Crystal record: SrPdBi2O6 (R3)

The starting structure is a calculated one from the Alexandria database (agm004952647).

How was it computed?
Structure relaxed by r2SCAN in the program VASP. Also run on that structure: the hybrid HSE06 (VASP). Relaxed separately: PBEsol (VASP).

Computing times, on virtual CPUs of a shared Intel Xeon server
Method | k-points | One run
r2SCAN (VASP) | 5×5×5 | not given
PBEsol (VASP) | 5×5×5 | not given
rSCAN (VASP) | 5×5×5 | not given
DD-PBE0 (VASP) | 3×3×3 | not given
HSE06 (VASP) | 3×3×3 | not given
PBEsol+DMFT (w2dynamics) | 8×8×8 | 7.5 min on 8 CPUs
One run is the wall time to compute the 10-atom cell from scratch, at fixed geometry with those k-points, plus any analysis of its bands, orbitals and charges, which differs between methods. One run of DD-PBE0 (VASP) leaves out the run for its permittivity. Semilocal runs correct the energies, forces and stresses of HSE06 (VASP) for a coarse k-mesh, and a single run's time leaves them out. DMFT's k-points and times are for primitive cells, which can have fewer atoms, and one run covers its bands and all the iterations of its loop.

Spin-orbit coupling is left out of the properties listed below, though the crystal holds Bi. The HSE06 k-mesh is coarse, which can put its gap about 0.05 eV off.

Where are the atoms?
Trigonal, R3 (No. 146, hexagonal axes), with a = 5.921 Å, c = 14.830 Å
O 9b (0.0714, 0.6540, 0.2736), 9b (0.0586, 0.3342, 0.1185)
Sr 3a (0, 0, 0.9990)
Pd 3a (0, 0, 0.5211)
Bi 3a (0, 0, 0.2198), 3a (0, 0, 0.7294)

What is known of its stability?
At 0 K, r2SCAN finds it unstable against strain, though PBEsol finds no imaginary vibration at the zone centre.

What does the calculation predict?
Property | r2SCAN | HSE06 | PBEsol
Band gap (eV) | 1.24 | 2.15 | 0.96
Formation energy (eV/atom) | −1.396 | n/a | −1.354
Volume per atom (Å³) | 15.01 | n/a | 14.79
Harmonic-mean electron mass (m_e) | 1.209 | 1.058 | 1.163
Harmonic-mean hole mass (m_e) | n/a | 4.54 | 3.54

In r2SCAN the gap is indirect; the valence edge is mainly O p and Pd d; the conduction edge is mainly Pd d and O p. In GPAW, PBEsol gives a harmonic-mean hole mass of 4.07 m_e (while in VASP it gives 3.54 m_e). Local-orbital LDA in the program SIESTA disagrees on the harmonic-mean hole mass, giving 1.99 m_e. VdW-DF2 in the program VASP disagrees on the volume per atom, giving 16.34 Å³. Dynamical mean-field theory (PBEsol+DMFT in w2dynamics; U = 5.2 eV and J = 0.7 eV on Pd d; a static U of 8 eV on O p) describes the paramagnet at 600 K. Such results depend on U and J, and a gap is typically 0.6 eV off. The paramagnet is an insulator, whose states are 16% Pd d just below the gap and 47% just above. It has a gap of about 1.6 eV and no large unscreened d moment.